Nb2WMoS8 (Cm)

The starting structure is that of WS2 (R3m), with 1/2 of the W replaced by Nb and 1/4 of the W replaced by Mo in one ordered arrangement.

Structure relaxed by PBE+D3(BJ) in the program VASP.

Computing times, on virtual CPUs of a shared server
Method | k-points | One run
PBE+D3(BJ) (VASP) | 11×11×3 | 3.2 min on 6 CPUs
One run is the wall time to compute the 12-atom cell from scratch, at fixed geometry with those k-points, plus any analysis of its bands, orbitals and charges, which differs between methods.

The density of states is a broadened average over interpolated bands, and can be 20% or more from the value at the Fermi level itself. The orbitals' densities at the program's own Fermi level add up to more than the PBE+D3(BJ) density of states. Two such values in three are over 10% too low, and some by half. The formation energy's elemental references include the S8 molecule.

The crystal is monoclinic (Cm). Its primitive cell in extended XYZ format, in Å:
12
Lattice="0 -3.2318 0 -5.9339 1.6159 0.1033 1.5739 0 -11.1096" pbc="T T T"
S -0.229 0 -9.45
S -3.115 -1.616 -8.917
S -0.644 -1.616 -6.731
S -3.472 0 -6.188
S -1.016 0 -3.893
S -3.901 -1.616 -3.357
S -1.436 -1.616 -1.171
S -4.257 0 -0.624
Nb 0.782 0 -5.582
Nb -0.008 0 -0.016
Mo 1.169 -1.616 -8.322
W 0.381 -1.616 -2.756

Method | Formation energy (eV/atom) | Volume per atom (Å³) | Density of states within 0.4 eV of E_F (states/eV per atom)
PBE+D3(BJ) | −1.069 | 17.71 | 0.43

It has no band gap in PBE+D3(BJ).